Relaxed structures: GaAlPBi

The P and Bi atoms of GaAlPBi were arranged in different patterns on the sites that they share. All patterns used one cell of 16 atoms with 8 of these sites, and the atoms and the lattice relaxed.

GaAlPBi (Pm), relaxed in PBE (VASP):
{"group": "Pm", "cell": {"a": 7.271, "b": 4.208, "c": 7.372, "beta": 109.14}, "sites": [["Al", "1b", 0.5105, 0.5, 0.5324], ["Al", "1b", 0.988, 0.5, 0.963], ["Bi", "1a", 0.8781, 0, 0.1274], ["Bi", "1b", 0.3754, 0.5, 0.1326], ["Ga", "1a", 0.0087, 0, 0.526], ["Ga", "1a", 0.4894, 0, 0.97], ["P", "1a", 0.3773, 0, 0.6261], ["P", "1b", 0.8726, 0.5, 0.6224]]}
